Crystal record: MgPt4Sn (F-43m)

MgPt4Sn was built from MgCu4Sn (F-43m) by replacing Cu by Pt.

How was it computed?
We optimised the atoms and lattice with plane-wave PBE in GPAW, keeping the symmetry. For comparison we relaxed it with the machine-learned potential SevenNet-0.

Computing times, on virtual CPUs of a shared server
Method | k-points | One run
PBE (GPAW) | 9×9×9 | 2.3 min on 2 CPUs
SevenNet-0 | n/a | under 1 s on 1 CPU
One run is the wall time to compute the 6-atom cell from scratch, at fixed geometry with those k-points, plus any analysis of its bands, orbitals and charges, which differs between methods.

A machine-learned potential finds that this structure, once disturbed, distorts and gains at least 98 meV per atom. The density of states is a broadened average over interpolated bands, and can be 20% or more from the value at the Fermi level itself.

Where are the atoms?
The crystal is cubic (F-43m). Its primitive cell in JSON:
{"lattice_angstrom": [[-2.681, 3.7914, 2.681], [0.0, 0.0, 5.3619], [2.681, 3.7914, 2.681]], "species": ["Mg", "Pt", "Pt", "Pt", "Pt", "Sn"], "fractional": [[0.25, 0.25, 0.25], [0.6248, 0.6248, 0.1255], [0.6248, 0.6248, 0.6248], [0.6248, 0.1255, 0.6248], [0.1255, 0.6248, 0.6248], [0.0, 0.0, 0.0]]}

What does the calculation predict?
Property | PBE | SevenNet-0
Formation energy (eV/atom) | −0.359 | −0.442
Volume per atom (Å³) | 18.17 | 17.97
Bulk modulus (GPa) | n/a | 161
Density of states at E_F (states/eV per atom) | 0.70 | n/a

It has no band gap in PBE, and the states at the Fermi level are mainly Pt d.

What is known of its stability?
At 0 K, SevenNet-0 finds it unstable, with imaginary vibration at the zone centre (down to 54i cm⁻¹).